Computed properties of InCu5Ga2 (I4/mmm)

This crystal was derived from In3Ga (Pm-3m) by replacing 83.3% of the In by Cu in an ordered pattern.

r2SCAN: meta-GGA DFT (our DFT code), gave the structure
HSE06: hybrid DFT (our DFT code), at the r2SCAN geometry
PET-OMAD-S: machine-learned potential, relaxed for itself
HISS: hybrid DFT (our DFT code), at the r2SCAN geometry

Computing times, on virtual CPUs of a shared AMD EPYC server
Method | k-points | One run
r2SCAN (our DFT code) | 8×8×8 | 51 s on 1 CPU
r2SCAN (VASP) | 8×8×8 | not given
mBEEF (VASP) | 8×8×8 | not given
HSE06 (our DFT code) | 7×7×7 | 38 s on 6 CPUs
HISS (our DFT code) | 7×7×7 | 50 s on 6 CPUs
PET-OMAD-S | n/a | under 1 s on 1 CPU
One run is the wall time to compute the 8-atom cell from scratch, at fixed geometry with those k-points, plus any analysis of its bands, orbitals and charges, which differs between methods.

The cell's proportions changed by 48% as it relaxed. A machine-learned potential finds that this structure, once disturbed, distorts and gains at least 40 meV per atom. HSE06 tends to make a metal's bands too wide and its moments too large, so a GGA is often nearer to measurement. HISS tends to make a metal's bands too wide and its moments too large, so a GGA is often nearer to measurement. HISS is a doubly range-separated hybrid on PBE, with exact exchange only at middle range. The density of states is a broadened average over interpolated bands, and can be 20% or more from the value at the Fermi level itself.

The crystal is tetragonal (I4/mmm). Its primitive cell in POSCAR format:
InCu5Ga2
1.0
0 4.3125 2.9141
0 -4.3125 2.9141
4.3125 0 2.9141
Ga Cu In
2 5 1
Direct
0 0 0
0.5 0.5 0
0.5 0 0
0 0.5 0
0 0 0.5
0.5 0.5 0.5
0 0.5 0.5
0.5 0 0.5

Property | r2SCAN | HSE06 | PET-OMAD-S | HISS
Formation energy (eV/atom) | 0.026 | n/a | 0.001 | n/a
Volume per atom (Å³) | 13.55 | n/a | 13.49 | n/a
Density of states within 0.4 eV of E_F (states/eV per atom) | 0.22 | 0.18 | n/a | 0.17

It has no band gap in r2SCAN. It has none in HSE06 or HISS either.

At 0 K, PBEsol in our DFT code finds it unstable, with imaginary vibration at the zone centre (down to 76i cm⁻¹). In r2SCAN it is unstable against its elements.